Crystal record: HgP2 (P21/c)

This crystal was derived from ZnP2 (P21/c) by replacing Zn by Hg.

r2SCAN: meta-GGA DFT (VASP), gave the structure
HSE06: hybrid DFT (VASP), at the r2SCAN geometry
PBE: plane-wave DFT (VASP), relaxed for itself
rev-vdW-DF2: plane-wave DFT (Quantum ESPRESSO), at the r2SCAN geometry

Computing times, on virtual CPUs of a shared server
Method | k-points | One run
r2SCAN (VASP) | 3×3×3 | not given
r2SCAN (GPAW) | 3×3×3 | 37 min on 8 CPUs
PBE (VASP) | 3×3×3 | not given
rev-vdW-DF2 (Quantum ESPRESSO) | 3×3×3 | not given
HSE06 (VASP) | 1×2×2 | not given
One run is the wall time to compute the 24-atom cell from scratch, at fixed geometry with those k-points, plus any analysis of its bands, orbitals and charges, which differs between methods.

The HSE06 k-mesh misses a band edge, which was reached by a step of 0.14 eV along the r2SCAN bands. Spin-orbit coupling is left out of the properties listed below, though the crystal holds Hg. The formation energy's elemental references include orthorhombic P.

{"space_group": "P21/c (No. 14)", "abc_angstrom": [9.456, 7.585, 7.942], "angles": [90, 102.11, 90], "sites": [["P", "4e", 0.0948, 0.2556, 0.4012], ["P", "4e", 0.244, 0.4778, 0.4211], ["P", "4e", 0.361, 0.4304, 0.2124], ["P", "4e", 0.2352, 0.0235, 0.4483], ["Hg", "4e", 0.4055, 0.0956, 0.2301], ["Hg", "4e", 0.0757, 0.7424, 0.3898]]}

Hg has 4 P at 2.50 to 2.66 Å.

Method | Band gap (eV) | Formation energy (eV/atom) | Volume per atom (Å³)
r2SCAN | 0.29 | 0.018 | 23.21
HSE06 | 0.77 | n/a | n/a
PBE | 0.00 | 0.037 | 24.00
rev-vdW-DF2 | 0.00 | n/a | n/a

Local-orbital PBE+D4 in the program CP2K has no result, as its relaxation didn't settle in 14 steps. The machine-learned potential SevenNet-0+D3(BJ) has no result, as it relaxes the crystal to another structure.